Relaxed structures: ZnSiBi2

In ZnSiBi2, every Bi atom was replaced by As or Sb. Each began in the structure of ZnSiBi2, and the atoms and the lattice relaxed within its symmetry.

ZnSiAs2 (R3m), relaxed in PBE:
{"group": "R3m", "cell": {"a": 4.004, "c": 19.491}, "sites": [["As", "3a", 0, 0, 0.3735], ["As", "3a", 0, 0, 0.8763], ["Si", "3a", 0, 0, 0.4922], ["Zn", "3a", 0, 0, 0.0081]]}

ZnSiSb2 (R3m), held on the lattice of ZnSiBi2, relaxed in PBE:
{"group": "R3m", "cell": {"a": 4.51, "c": 21.759}, "sites": [["Sb", "3a", 0, 0, 0.124], ["Sb", "3a", 0, 0, 0.628], ["Si", "3a", 0, 0, 0.5073], ["Zn", "3a", 0, 0, 0.9906]]}
